Crystal record: La6HgInC2 (P4/mmm)

La6HgInC2 was modelled from La6CdInC2 (P4/mmm; itself made from Nd3InC by substitution) by replacing Cd by Hg.

VASP relaxed the cell in PBEsol, with PBE PAW potentials (C, In_d, La, Hg), a 520 eV cutoff, Gaussian smearing of 0.1 eV. A copy was also relaxed with the machine-learned potential SevenNet-0.

Computing times, on virtual CPUs of a shared server
Method | k-points | One run
PBEsol (VASP) | 7×7×3 | 3.4 min on 4 CPUs
SevenNet-0 | n/a | under 1 s on 1 CPU
One run is the wall time to compute the 10-atom cell from scratch, at fixed geometry with those k-points, plus any analysis of its bands, orbitals and charges, which differs between methods.

A machine-learned potential finds that this structure, once disturbed, distorts and gains at least 9 meV per atom. The density of states is a broadened average over interpolated bands, and can be 20% or more from the value at the Fermi level itself. The formation energy's elemental references include diamond-cubic C.

Property | Method and value
Formation energy (eV/atom) | PBEsol gives −0.278, SevenNet-0 gives −0.362
Volume per atom (Å³) | PBEsol gives 27.26, SevenNet-0 gives 28.67
Bulk modulus (GPa) | SevenNet-0 gives 59
Density of states at E_F (states/eV per atom) | PBEsol gives 0.98

It has no band gap in PBEsol. PBE+D3(BJ) in the program GPAW has no result, as it didn't converge within the allowed steps.

At 0 K, SevenNet-0 finds a vibration that is very soft or unstable.

The crystal is tetragonal (P4/mmm). Its primitive cell in extended XYZ format, in Å:
10
Lattice="0 -3.6418 3.6418 0 3.6418 3.6418 -10.2767 0 0" pbc="T T T"
C -2.567 0 3.642
C -7.71 0 3.642
Hg 0 0 0
In -5.138 0 0
La -2.549 -1.821 1.821
La 0 0 3.642
La -2.549 1.821 1.821
La -7.727 -1.821 1.821
La -5.138 0 3.642
La -7.727 1.821 1.821